AgHgPTe4 (Pc)

AgHgPTe4 was built from AgHgPS4 (Pc) by replacing S by Se, then replacing Se by Te.

How was it computed?
The DFT code relaxed the cell in r2SCAN, with the DFT code's soft PAW datasets, plane waves to 500 eV, Gaussian smearing of 0.02 eV. That geometry also served for the hybrid HSE06. A copy was also relaxed with PBEsol.

Computing times, on virtual CPUs of a shared AMD EPYC server
Method | k-points | One run
r2SCAN | 5×4×3 | 82 s on 2 CPUs
PBEsol | 5×4×3 | 1.8 min on 1 CPU
r2SCAN+D3(BJ)-ATM | 5×4×3 | 52 s on 2 CPUs
HSE06 | 3×2×2 | 72 s on 2 CPUs
DD-RSH-CAM | 3×2×2 | 72 s on 2 CPUs
One run is the wall time to compute the 14-atom cell from scratch, at fixed geometry with those k-points, plus any analysis of its bands, orbitals and charges, which differs between methods. One run of DD-RSH-CAM leaves out the run for its permittivity.

Spin-orbit coupling is left out of the properties listed below, though the crystal holds Hg and Te. The formation energy's elemental references include orthorhombic P.

What does the calculation predict?
Property | Method and value
Band gap (eV) | r2SCAN gives 0.76, HSE06 gives 1.14, PBEsol gives 0.27
Formation energy (eV/atom) | r2SCAN gives −0.024, PBEsol gives 0.019
Volume per atom (Å³) | r2SCAN gives 31.09, PBEsol gives 29.17
Bulk modulus (GPa) | PBEsol gives 40
Harmonic-mean electron mass (m_e) | r2SCAN gives 0.108

In r2SCAN the gap is direct; the valence edge is mainly Te p.

What is known of its stability?
At 0 K, r2SCAN finds a vibration that is very soft or unstable, though PBEsol finds no imaginary vibration at the zone centre.

Where are the atoms?
The crystal is monoclinic (Pc). Its primitive cell in extended XYZ format, in Å:
14
Lattice="6.9919 0 0.0782 0 7.2172 0 -6.7659 0 8.5493" pbc="T T T"
P 0.156 1.226 4.318
P 3.539 5.991 0.044
Te 1.361 2.184 6.261
Te 4.744 5.033 1.986
Te -2.53 1.149 8.344
Te 0.853 6.068 4.069
Te 0.77 2.63 2.341
Te -2.613 4.588 6.615
Te -2.329 1.527 4.683
Te 1.054 5.69 0.409
Ag 0.035 1.076 0.029
Ag -3.348 6.141 4.304
Hg 3.619 2.33 2.281
Hg 0.236 4.887 6.556